Computed properties of BaCu2SiS3Se (P1)

This crystal was built from BaCu2GeS3Se (P1) by replacing Ge by Si.

The geometry is from r2SCAN (our DFT code, 500 eV cutoff). Single-point runs followed with the hybrid HSE06 (VASP). Values from PBEsol (our DFT code) follow a separate relaxation.

Computing times, on virtual CPUs of a shared AMD EPYC server
Method | k-points | One run
r2SCAN (our DFT code) | 4×5×5 | 2 min on 1 CPU
PBEsol (our DFT code) | 4×5×5 | 75 s on 1 CPU
LAK (VASP) | 4×5×5 | not given
SCAN0 (VASP) | 3×3×3 | not given
HSE06 (VASP) | 3×3×3 | not given
One run is the wall time to compute the 8-atom cell from scratch, at fixed geometry with those k-points, plus any analysis of its bands, orbitals and charges, which differs between methods.

An atom moved by 1.1 Å as the cell relaxed, so its bonds may not be those that it was built with. The formation energy's elemental references include the S8 molecule.

The crystal is triclinic (P1). Its primitive cell in fractional coordinates:
a, b, c = 6.444, 6.199, 6.057 Å; α, β, γ = 60.11°, 79.71°, 61.8°
S 0.2045 0.9138 0.4994
S 0.5109 0.0142 0.8424
S 0.8162 0.6135 0.5192
Cu 0.3881 0.4532 0.7461
Cu 0.6053 0.6298 0.2493
Si 0.5076 0.9609 0.5177
Se 0.4878 0.3652 0.1726
Ba 0.9979 0.9855 0.0001

Property | r2SCAN | HSE06 | PBEsol
Band gap (eV) | 1.66 | 2.48 | 1.47
Formation energy (eV/atom) | −1.039 | n/a | −0.905
Volume per atom (Å³) | 23.04 | n/a | 22.07
Mean static permittivity | n/a | n/a | 11.0
Bulk modulus (GPa) | n/a | n/a | 41

In r2SCAN the gap is direct; the valence edge is mainly Cu d and S p. SCAN0 typically makes a semiconductor's gap 0.7 eV too wide. The hybrid SCAN0 in the program VASP disagrees on the band gap, giving 3.43 eV. Local-orbital BLYP in the program SIESTA has no result, as its relaxation didn't settle in 14 steps. The hybrid HSE06 in our DFT code has no result, as its relaxation didn't settle in 14 steps.

At 0 K, r2SCAN finds no imaginary vibration at the zone centre.